Relaxed structures: HfTiMnRh

One point defect at a time was put into HfTiMnRh: Hf-on-Ti antisite; Hf vacancy; Rh-on-Hf antisite. The perfect cell has 32 atoms. Its lattice was held, and the atoms relaxed.

HfTiMnRh (P4mm), relaxed in PBEsol:
{"group": "P4mm", "cell": {"a": 3.076, "c": 6.213}, "sites": [["Hf", "1a", 0, 0, 0.9995], ["Mn", "1b", 0.5, 0.5, 0.7474], ["Rh", "1b", 0.5, 0.5, 0.2734], ["Ti", "1a", 0, 0, 0.527]]}

A neutral Hf-on-Ti antisite in HfTiMnRh (P4mm), 32-atom cell, relaxed in r2SCAN:
{"group": "I4mm", "cell": {"a": 8.774, "c": 12.499}, "sites": [["Hf", "2a", 0, 0, 0.2399], ["Hf", "2a", 0, 0, 0.5019], ["Hf", "2a", 0, 0, 0.9983], ["Hf", "4b", 0, 0.5, 0.0004], ["Hf", "8c", 0.2499, 0.2499, 0], ["Mn", "8d", 0, 0.2492, 0.6261], ["Mn", "8d", 0, 0.2541, 0.1242], ["Rh", "8d", 0, 0.2499, 0.8637], ["Rh", "8d", 0, 0.2538, 0.3653], ["Ti", "2a", 0, 0, 0.7369], ["Ti", "4b", 0, 0.5, 0.2359], ["Ti", "8c", 0.2477, 0.2477, 0.7359]]}

A neutral Hf-on-Ti antisite in HfTiMnRh (P4mm), 32-atom cell, relaxed in PBEsol:
{"group": "I4mm", "cell": {"a": 8.701, "c": 12.426}, "sites": [["Hf", "2a", 0, 0, 0.2399], ["Hf", "2a", 0, 0, 0.502], ["Hf", "2a", 0, 0, 0.9984], ["Hf", "4b", 0, 0.5, 0.0005], ["Hf", "8c", 0.2499, 0.2499, 0.0002], ["Mn", "8d", 0, 0.2492, 0.6264], ["Mn", "8d", 0, 0.2543, 0.1244], ["Rh", "8d", 0, 0.2499, 0.8633], ["Rh", "8d", 0, 0.254, 0.3649], ["Ti", "2a", 0, 0, 0.737], ["Ti", "4b", 0, 0.5, 0.2359], ["Ti", "8c", 0.2476, 0.2476, 0.7361]]}

A neutral Hf vacancy in HfTiMnRh (P4mm), 32-atom cell, spin-polarized, relaxed in r2SCAN:
{"group": "I4mm", "cell": {"a": 8.774, "c": 12.499}, "sites": [["Hf", "2a", 0, 0, 0.4995], ["Hf", "4b", 0, 0.5, 0.0014], ["Hf", "8c", 0.2407, 0.2407, 0.9976], ["Mn", "8d", 0, 0.2486, 0.1295], ["Mn", "8d", 0, 0.2512, 0.6241], ["Rh", "8d", 0, 0.2497, 0.3658], ["Rh", "8d", 0, 0.2503, 0.8609], ["Ti", "2a", 0, 0, 0.2304], ["Ti", "2a", 0, 0, 0.7392], ["Ti", "4b", 0, 0.5, 0.2408], ["Ti", "8c", 0.2486, 0.2486, 0.7363]]}

A neutral Hf vacancy in HfTiMnRh (P4mm), 32-atom cell, spin-polarized, relaxed in PBEsol:
{"group": "I4mm", "cell": {"a": 8.701, "c": 12.426}, "sites": [["Hf", "2a", 0, 0, 0.4983], ["Hf", "4b", 0, 0.5, 0.001], ["Hf", "8c", 0.2383, 0.2383, 0.0001], ["Mn", "8d", 0, 0.2491, 0.6239], ["Mn", "8d", 0, 0.2559, 0.1312], ["Rh", "8d", 0, 0.2488, 0.366], ["Rh", "8d", 0, 0.2492, 0.8604], ["Ti", "2a", 0, 0, 0.2235], ["Ti", "2a", 0, 0, 0.7369], ["Ti", "4b", 0, 0.5, 0.2386], ["Ti", "8c", 0.2499, 0.2499, 0.7366]]}

A neutral Rh-on-Hf antisite in HfTiMnRh (P4mm), 32-atom cell, relaxed in r2SCAN:
{"group": "I4mm", "cell": {"a": 8.774, "c": 12.499}, "sites": [["Hf", "2a", 0, 0, 0.4988], ["Hf", "4b", 0, 0.5, 0.0021], ["Hf", "8c", 0.2398, 0.2398, 0.999], ["Mn", "8d", 0, 0.2505, 0.1294], ["Mn", "8d", 0, 0.251, 0.6242], ["Rh", "2a", 0, 0, 0.0105], ["Rh", "8d", 0, 0.2478, 0.8595], ["Rh", "8d", 0, 0.2508, 0.3653], ["Ti", "2a", 0, 0, 0.2296], ["Ti", "2a", 0, 0, 0.7369], ["Ti", "4b", 0, 0.5, 0.2391], ["Ti", "8c", 0.2499, 0.2499, 0.2358]]}

A neutral Rh-on-Hf antisite in HfTiMnRh (P4mm), 32-atom cell, relaxed in PBEsol:
{"group": "I4mm", "cell": {"a": 8.701, "c": 12.426}, "sites": [["Hf", "2a", 0, 0, 0.498], ["Hf", "4b", 0, 0.5, 0.0023], ["Hf", "8c", 0.2387, 0.2387, 0.9992], ["Mn", "8d", 0, 0.251, 0.624], ["Mn", "8d", 0, 0.2511, 0.1309], ["Rh", "2a", 0, 0, 0.0103], ["Rh", "8d", 0, 0.247, 0.8581], ["Rh", "8d", 0, 0.2513, 0.3653], ["Ti", "2a", 0, 0, 0.23], ["Ti", "2a", 0, 0, 0.7355], ["Ti", "4b", 0, 0.5, 0.2394], ["Ti", "8c", 0.2498, 0.2498, 0.2359]]}
